Orthorhombic Ni5AgSn2 from first principles

This crystal was built from Ni5CuSn2 (Amm2; itself made from Ni3Sn by substitution) by replacing Cu by Ag.

Structure relaxed by PBEsol in the program VASP. Relaxed separately: the machine-learned potential PET-OMat-S.

Computing times, on virtual CPUs of a shared server
Method | k-points | One run
PBEsol (VASP) | 8×8×8 | 2 min on 4 CPUs
PET-OMat-S | n/a | under 1 s on 1 CPU
One run is the wall time to compute the 8-atom cell from scratch, at fixed geometry with those k-points, plus any analysis of its bands, orbitals and charges, which differs between methods.

The density of states is a broadened average over interpolated bands, and can be 20% or more from the value at the Fermi level itself. The properties listed below are for a state with no moment on Ni.

Property | Method and value
Formation energy (eV/atom) | PBEsol gives −0.120, PET-OMat-S gives −0.068
Volume per atom (Å³) | PBEsol gives 13.32, PET-OMat-S gives 13.87
Bulk modulus (GPa) | PET-OMat-S gives 147
Density of states at E_F (states/eV per atom) | PBEsol gives 0.62

It has no band gap in PBEsol, and the states at the Fermi level are mainly Ni d.

At 0 K, PET-OMat-S finds no imaginary vibration in a supercell of 64 atoms.

The crystal is orthorhombic (Amm2). Its primitive cell in POSCAR format:
Ni5AgSn2
1.0
4.2966 0 0
0 4.5527 -2.7244
0 4.5527 2.7244
Ni Ag Sn
5 1 2
Direct
0.5 0.3347 0.8427
0 0.1673 0.6627
0 0.153 0.153
0.5 0.8427 0.3347
0 0.6627 0.1673
0.5 0.8496 0.8496
0.5 0.3343 0.3343
0 0.6556 0.6556